Crystal record: LaAu2GeSb (P4/nmm)

LaAu2GeSb was built from LaPd2GeSb (P4/nmm) by replacing Pd by Au.

We optimised the atoms and lattice with plane-wave r2SCAN in VASP, keeping the symmetry. We then ran the hybrid HSE06 (VASP) on the result. For comparison we relaxed it with PBEsol (VASP) and the machine-learned potential MACE-MPA-0.

Computing times, on virtual CPUs of a shared Intel Xeon server
Method | k-points | One run
r2SCAN (VASP) | 7×7×3 | not given
r2SCAN (GPAW) | 7×7×3 | 25 min on 8 CPUs
PBEsol (VASP) | 7×7×3 | not given
SCAN (VASP) | 7×7×3 | not given
HSE06 (VASP) | 8×8×4 | not given
MACE-MPA-0 | n/a | under 1 s on 1 CPU
One run is the wall time to compute the 10-atom cell from scratch, at fixed geometry with those k-points, plus any analysis of its bands, orbitals and charges, which differs between methods. HSE06 (VASP) takes its exact exchange from every second k-point along each axis.

A machine-learned potential finds that this structure, once disturbed, distorts and gains at least 12 meV per atom. HSE06 tends to make a metal's bands too wide and its moments too large, so a GGA is often nearer to measurement. The density of states is a broadened average over interpolated bands, and can be 20% or more from the value at the Fermi level itself.

Property | Method and value
Formation energy (eV/atom) | r2SCAN gives −0.641, PBEsol gives −0.613, MACE-MPA-0 gives −0.591
Volume per atom (Å³) | r2SCAN gives 23.11, PBEsol gives 22.46, MACE-MPA-0 gives 23.67
Density of states at E_F (states/eV per atom) | r2SCAN gives 0.31, HSE06 gives 0.23, PBEsol gives 0.33
Highest phonon at Γ (cm⁻¹) | PBEsol gives 198, MACE-MPA-0 gives 179

It has no band gap in r2SCAN. It has none in HSE06 either.

At 0 K, PBEsol finds it unstable, with imaginary vibration at the zone centre (down to 48i cm⁻¹).

The crystal is tetragonal (P4/nmm). Its primitive cell in POSCAR format:
LaAu2GeSb
1.0
4.6842 0 0
0 4.6842 0
0 0 10.5336
Ge Au Sb La
2 4 2 2
Direct
0 0 0.5
0.5 0.5 0.5
0 0 0
0.5 0.5 0
0.5 0 0.6071
0 0.5 0.3929
0.5 0 0.8597
0 0.5 0.1403
0.5 0 0.2649
0 0.5 0.7351